Computed properties of Pb4ZnTe5 (C2/m)

The starting structure is that of PbTe (Fm-3m), with 1/5 of the Pb replaced by Zn in one ordered arrangement.

How was it computed?
The geometry is from HSE06 (VASP, 450 eV cutoff) under symmetry constraints. Values from r2SCAN (VASP) and the machine-learned potential MACE-MPA-0 follow a separate relaxation.

Computing times, on virtual CPUs of a shared Intel Xeon server
Method | k-points | One run
HSE06 (VASP) | 3×3×3 | 13 min on 16 CPUs
r2SCAN (VASP) | 6×6×6 | 4.5 min on 12 CPUs
TASK (VASP) | 6×6×6 | 8 min on 6 CPUs
LC-ωPBE (VASP) | 3×3×3 | 7.4 min on 16 CPUs
MACE-MPA-0 | n/a | under 1 s on 1 CPU
One run is the wall time to compute the 10-atom cell from scratch, at fixed geometry with those k-points, plus any analysis of its bands, orbitals and charges, which differs between methods. Semilocal runs correct the energies, forces and stresses of HSE06 (VASP) for a coarse k-mesh, and a single run's time leaves them out.

A machine-learned potential finds that this structure, once disturbed, distorts and gains at least 14 meV per atom. Spin-orbit coupling is left out of the properties listed below, though the crystal holds Pb and Te. The HSE06 k-mesh is coarse, which can put its gap about 0.1 eV off.

Where are the atoms?
{"space_group": "C2/m (No. 12)", "abc_angstrom": [14.966, 4.552, 11.152], "angles": [90, 120.67, 90], "sites": [["Zn", "2a", 0, 0, 0], ["Te", "4i", 0.1761, 0, 0.2576], ["Te", "4i", 0.4113, 0, 0.0993], ["Te", "2c", 0, 0, 0.5], ["Pb", "4i", 0.6017, 0, 0.3951], ["Pb", "4i", 0.8048, 0, 0.1921]]}

What does the calculation predict?
Method | Band gap (eV) | Formation energy (eV/atom) | Volume per atom (Å³)
HSE06 | 0.34 | −0.403 | 32.67
r2SCAN | 0.17 | −0.424 | 32.91
MACE-MPA-0 | n/a | −0.356 | 33.12

In HSE06 the conduction edge is mainly Pb p and Zn s. LC-ωPBE typically makes a semiconductor's gap 4.5 eV too wide. The hybrid LC-ωPBE in the program VASP disagrees on the band gap, giving 4.43 eV. The tight-binding model GFN1-xTB disagrees on the volume per atom, giving 29.09 Å³.

What is known of its stability?
At 0 K, MACE-MPA-0 finds it unstable, with imaginary vibration at the zone centre (down to 63i cm⁻¹).